Relaxed structures: HfSiC2

In HfSiC2, every Hf atom was replaced by Ti or Zr. Each began in the structure of HfSiC2, and the atoms and the lattice relaxed within its symmetry.

ZrSiC2 (R3m), relaxed in LDA (VASP):
{"group": "R3m", "cell": {"a": 3.267, "c": 16.816}, "sites": [["C", "3a", 0, 0, 0.0093], ["C", "3a", 0, 0, 0.4881], ["Si", "3a", 0, 0, 0.3759], ["Zr", "3a", 0, 0, 0.8766]]}

TiSiC2 (R3m), held on the lattice of HfSiC2, relaxed in PBEsol (our DFT code):
{"group": "R3m", "cell": {"a": 3.279, "c": 16.687}, "sites": [["C", "3a", 0, 0, 0.5059], ["C", "3a", 0, 0, 0.9948], ["Si", "3a", 0, 0, 0.6246], ["Ti", "3a", 0, 0, 0.1247]]}

TiSiC2 (R3m), held on the lattice of HfSiC2, relaxed in LDA (VASP):
{"group": "R3m", "cell": {"a": 3.258, "c": 16.617}, "sites": [["C", "3a", 0, 0, 0.0052], ["C", "3a", 0, 0, 0.4942], ["Si", "3a", 0, 0, 0.3752], ["Ti", "3a", 0, 0, 0.8754]]}
